Mo4SSe4Te3 (P3m1)

The starting structure is that of MoSe2 (P6_3/mmc), with 3/8 of the Se replaced by Te and 1/8 of the Se replaced by S in one ordered arrangement.

Method
The geometry is from PBE+D3(BJ) (420 eV cutoff) under symmetry constraints. Values from the machine-learned potential PET-OMat-S+D3(BJ) and r2SCAN+rVV10 follow a separate relaxation.

Computing times, on virtual CPUs of a shared Intel Xeon (Granite Rapids) server
Method | k-points | One run
PBE+D3(BJ) | 9×9×1 | 1.8 min on 1 CPU
r2SCAN+rVV10 | 9×9×1 | 1.7 min on 1 CPU
PET-OMat-S+D3(BJ) | n/a | under 1 s on 1 CPU
One run is the wall time to compute the 12-atom cell from scratch, at fixed geometry with those k-points, plus any analysis of its bands, orbitals and charges, which differs between methods.

The formation energy's elemental references include the S8 molecule.

Structure
The crystal is trigonal (P3m1). Its primitive cell in extended XYZ format, in Å:
12
Lattice="1.6707 -2.8937 0 1.6707 2.8937 0 0 0 26.0244" pbc="T T T"
S 0 0 5.009
Se 1.671 -0.965 11.574
Se 0 0 17.866
Se 1.671 -0.965 20.864
Se 0 0 14.563
Mo 0 0 9.941
Mo 1.671 -0.965 3.538
Mo 0 0 22.503
Mo 1.671 -0.965 16.216
Te 1.671 -0.965 8.045
Te 0 0 1.633
Te 1.671 -0.965 24.394

Stability
At 0 K, PBE+D3(BJ) finds no imaginary vibration at the zone centre.

Properties
Property | Method and value
Formation energy (eV/atom) | PBE+D3(BJ) gives −0.534, PET-OMat-S+D3(BJ) gives −0.544
Volume per atom (Å³) | PBE+D3(BJ) gives 20.97, PET-OMat-S+D3(BJ) gives 21.00, r2SCAN+rVV10 gives 22.06
Bulk modulus (GPa) | PBE+D3(BJ) gives 53, PET-OMat-S+D3(BJ) gives 56, r2SCAN+rVV10 gives 46
Shear modulus (GPa) | PBE+D3(BJ) gives 40, PET-OMat-S+D3(BJ) gives 33, r2SCAN+rVV10 gives 33

It has no band gap in PBE+D3(BJ).